Relaxed structures: Mn2AgAl3

Films of Mn2AgAl3 were cut with (110) or (101) faces. Each has the bulk's composition, and bare surfaces. Indices refer to the conventional cell of the ordered crystal (P4/mmm). The in-plane lattice was held at the bulk's, and all atoms relaxed.

The (110) surface of Mn2AgAl3 (P4/mmm), 7.8 Å film, spin-polarized, relaxed in r2SCAN:
24
Lattice="11.2443 0 0 0 3.9152 0 0 0 18.8822" pbc="T T F"
Ag 0 1.958 6.3
Al 1.973 0 6.427
Al 9.271 0 6.427
Al 5.622 0 6.488
Mn 3.801 1.958 6.49
Mn 7.444 1.958 6.49
Ag 0 0 8.42
Al 2.005 1.958 8.43
Al 9.239 1.958 8.43
Mn 3.749 0 8.467
Mn 7.495 0 8.467
Al 5.622 1.958 8.461
Al 5.622 0 10.422
Mn 3.749 1.958 10.415
Mn 7.495 1.958 10.415
Al 2.005 0 10.452
Al 9.239 0 10.452
Ag 0 1.958 10.463
Mn 3.801 0 12.392
Mn 7.444 0 12.392
Al 5.622 1.958 12.394
Al 1.973 1.958 12.455
Al 9.271 1.958 12.455
Ag 0 0 12.582

The (110) surface of Mn2AgAl3 (P4/mmm), 7.8 Å film, spin-polarized, relaxed in PBEsol:
24
Lattice="10.76 0 0 0 3.9141 0 0 0 18.8822" pbc="T T F"
Al 2.01 0 6.396
Al 5.38 0 6.445
Al 8.75 0 6.396
Ag 0 1.957 6.366
Mn 3.678 1.957 6.599
Mn 7.082 1.957 6.599
Ag 0 0 8.43
Al 1.982 1.957 8.434
Al 8.778 1.957 8.434
Mn 3.652 0 8.475
Mn 7.108 0 8.475
Al 5.38 1.957 8.469
Al 1.982 0 10.448
Al 5.38 0 10.413
Al 8.778 0 10.448
Mn 3.652 1.957 10.407
Mn 7.108 1.957 10.407
Ag 0 1.957 10.452
Mn 3.678 0 12.283
Mn 7.082 0 12.283
Al 5.38 1.957 12.437
Ag 0 0 12.516
Al 2.01 1.957 12.486
Al 8.75 1.957 12.486

The (101) surface of Mn2AgAl3 (P4/mmm), 10.7 Å film, spin-polarized, relaxed in r2SCAN:
24
Lattice="11.5791 0 0 0 2.7685 0 0 0 22.9077" pbc="T T F"
Mn 6.964 0 6.5
Al 1.439 1.384 6.566
Ag 10.712 0 7.189
Al 4.892 1.384 7.346
Al 8.51 1.384 8.145
Mn 2.871 0 8.303
Mn 6.428 0 9.219
Al 0.825 1.384 9.236
Ag 10.092 0 10.063
Al 4.297 1.384 10.096
Mn 2.193 0 11.044
Al 7.804 1.384 10.956
Mn 5.747 0 11.864
Al 0.137 1.384 11.952
Ag 9.428 0 12.845
Al 3.643 1.384 12.812
Mn 1.512 0 13.688
Al 7.115 1.384 13.672
Mn 5.07 0 14.605
Al 11.01 1.384 14.763
Al 3.049 1.384 15.561
Ag 8.808 0 15.719
Al 6.501 1.384 16.341
Mn 0.976 0 16.408

The (101) surface of Mn2AgAl3 (P4/mmm), 10.7 Å film, spin-polarized, relaxed in PBEsol:
24
Lattice="11.1103 0 0 0 2.7677 0 0 0 22.9077" pbc="T T F"
Mn 6.643 0 6.623
Al 1.458 1.384 6.807
Ag 10.254 0 7.154
Al 4.612 1.384 7.325
Al 8.132 1.384 8.16
Mn 2.788 0 8.419
Mn 6.06 0 9.11
Al 0.913 1.384 9.413
Ag 9.719 0 10.081
Al 4.101 1.384 10.086
Al 7.365 1.384 10.837
Mn 2.193 0 11.133
Mn 5.426 0 11.774
Al 0.254 1.384 12.07
Ag 9.01 0 12.827
Al 3.518 1.384 12.822
Al 6.706 1.384 13.494
Mn 1.559 0 13.798
Mn 4.832 0 14.489
Al 10.597 1.384 14.747
Al 3.008 1.384 15.582
Ag 8.476 0 15.754
Al 6.161 1.384 16.101
Mn 0.976 0 16.285
